Relaxed structures: InGa3Al2P6

A uniaxial stress strained InGa3Al2P6 along [1-100]. Positive strain is tensile. Indices refer to the conventional cell of the ordered crystal (R3). On the hexagonal axes of the simpler crystal in which Al and In aren't told apart, [1-100] is of the type <11-20>. The atoms and the rest of the lattice relaxed, so that the only stress is the imposed one.

InGa3Al2P6 (R3), -1% uniaxial strain along [1-100], relaxed in PBEsol (VASP):
12
Lattice="-1.9256 3.3792 -6.4247 3.8511 -0.0006 -6.4249 -1.9256 -3.3805 -6.4253" pbc="T T T"
P 0 0.009 -16.919
Al 0.001 -0.003 -12.808
P 0 0.01 -10.409
Ga 1.927 -1.154 -9.633
Ga -1.95 -1.113 -9.634
Ga 0.024 2.269 -9.633
P -2.038 -1.183 -7.274
P 2.019 -1.215 -7.273
P 0.018 2.36 -7.273
In 0 -0.001 -6.425
P 0 0.011 -3.914
Al -0.001 -0.001 -0.036

InGa3Al2P6 (R3), -0.5% uniaxial strain along [1-100], relaxed in PBEsol (VASP):
12
Lattice="-1.9353 3.3741 -6.4199 3.8706 -0.0003 -6.4201 -1.9353 -3.3747 -6.4203" pbc="T T T"
P 0 0.005 -16.905
Al 0.001 -0.001 -12.8
P 0 0.005 -10.401
Ga 1.937 -1.152 -9.627
Ga -1.96 -1.112 -9.627
Ga 0.023 2.265 -9.627
P -2.048 -1.175 -7.267
P 2.029 -1.207 -7.266
P 0.018 2.363 -7.266
In 0 0 -6.423
P 0 0.005 -3.91
Al -0.001 -0.001 -0.037

InGa3Al2P6 (R3), +0.5% uniaxial strain along [1-100], relaxed in PBEsol (VASP):
12
Lattice="-1.9547 3.3637 -6.4103 3.9095 0.0003 -6.4101 -1.9547 -3.363 -6.4099" pbc="T T T"
P 0 -0.005 -16.876
Al -0.001 0.001 -12.783
P 0 -0.005 -10.383
Ga -1.98 -1.11 -9.614
Ga 1.957 -1.149 -9.614
Ga 0.023 2.257 -9.614
P -2.068 -1.159 -7.252
P 2.05 -1.19 -7.252
P 0.018 2.368 -7.252
In 0 0 -6.417
P 0 -0.005 -3.903
Al 0.001 0.001 -0.038

InGa3Al2P6 (R3), +1% uniaxial strain along [1-100], relaxed in PBEsol (VASP):
12
Lattice="-1.9644 3.3585 -6.4055 3.929 0.0006 -6.4052 -1.9644 -3.3572 -6.4048" pbc="T T T"
P 0 -0.01 -16.862
Al -0.001 0.003 -12.774
P 0 -0.01 -10.374
Ga -1.99 -1.109 -9.607
Ga 1.967 -1.148 -9.608
Ga 0.023 2.253 -9.608
P -2.077 -1.151 -7.244
P 2.06 -1.181 -7.245
P 0.018 2.371 -7.246
In 0 0.001 -6.414
P 0 -0.011 -3.9
Al 0.001 0.002 -0.039

InGa3Al2P6 (R3), +1% uniaxial strain along [1-100], other dimensions held, relaxed in PBEsol (VASP):
12
Lattice="-1.9645 3.3689 -6.4152 3.929 0 -6.4152 -1.9645 -3.3689 -6.4152" pbc="T T T"
P 0 -0.008 -16.888
Al -0.001 0.001 -12.795
P 0 -0.008 -10.391
Ga 1.967 -1.152 -9.623
Ga -1.989 -1.113 -9.622
Ga 0.022 2.26 -9.622
P -2.077 -1.158 -7.255
P 2.06 -1.189 -7.256
P 0.017 2.375 -7.256
In 0 0 -6.424
P 0 -0.008 -3.906
Al 0.001 0.001 -0.039
